Relaxed structures: SnPtS4

One point defect at a time was put into SnPtS4: Pt vacancy; S-on-Pt antisite; Sn interstitial. The perfect cell has 24 atoms. Its lattice was held, and the atoms relaxed.

A neutral Pt vacancy in SnPtS4 (P3m1), 24-atom cell, relaxed in rev-vdW-DF2 (VASP):
23
Lattice="3.6212 -6.2721 0 -7.2424 0 0 0 0 -11.1554" pbc="T T T"
S -5.304 -3.321 -11.143
S -0.055 -5.997 -10.955
S -3.344 -6.201 -10.801
S -1.726 -2.506 -10.398
Pt -3.958 -1.879 -9.831
Pt 1.861 -5.22 -9.732
Pt -1.751 -4.789 -9.661
S -5.934 -0.774 -9.09
S -1.947 -1.215 -8.677
S -3.74 -3.952 -8.53
S 0.171 -4.241 -8.389
S -1.776 -3.301 -5.724
S 1.832 -3.269 -5.695
S -3.628 -0.167 -5.722
S 0.034 -0.147 -5.72
Sn -3.595 -4.329 -4.208
Sn 0.025 -4.333 -4.21
Sn -5.404 -1.196 -4.163
Sn -1.79 -1.198 -4.231
S -1.788 -5.352 -2.694
S 1.841 -5.391 -2.709
S -3.563 -2.244 -2.683
S 0.006 -2.239 -2.694

A neutral S-on-Pt antisite in SnPtS4 (P3m1), 24-atom cell, relaxed in rev-vdW-DF2 (VASP):
{"group": "P3m1", "cell": {"a": 7.242, "c": 11.155}, "sites": [["Pt", "3d", 0.0004, 0.5002, 0.8718], ["S", "1a", 0, 0, 0.2433], ["S", "1a", 0, 0, 0.8739], ["S", "1b", "1/3", "2/3", 0.7639], ["S", "1c", "2/3", "1/3", 0.5136], ["S", "1c", "2/3", "1/3", 0.9801], ["S", "3d", 0.1672, 0.3343, 0.5122], ["S", "3d", 0.1739, 0.3477, 0.9861], ["S", "3d", 0.3396, 0.1698, 0.76], ["S", "3d", 0.5007, 0.0015, 0.2421], ["Sn", "1b", "1/3", "2/3", 0.3757], ["Sn", "3d", 0.3336, 0.1668, 0.3777]]}

A neutral Sn interstitial in SnPtS4 (P3m1), 24-atom cell, relaxed in rev-vdW-DF2 (VASP) (doubtful: the result may have an error that comes from the set-up or the analysis):
{"group": "P3m1", "cell": {"a": 7.242, "c": 11.155}, "sites": [["Pt", "1b", "1/3", "2/3", 0.8904], ["Pt", "3d", 0.3354, 0.1677, 0.8828], ["S", "1a", 0, 0, 0.9896], ["S", "1b", "1/3", "2/3", 0.4893], ["S", "1c", "2/3", "1/3", 0.2174], ["S", "1c", "2/3", "1/3", 0.772], ["S", "3d", 0.17, 0.3401, 0.7767], ["S", "3d", 0.1736, 0.3473, 0.2047], ["S", "3d", 0.3436, 0.1718, 0.4878], ["S", "3d", 0.5033, 0.0066, 0.9919], ["Sn", "1a", 0, 0, 0.3225], ["Sn", "1a", 0, 0, 0.621], ["Sn", "3d", 0.0074, 0.5037, 0.3476]]}
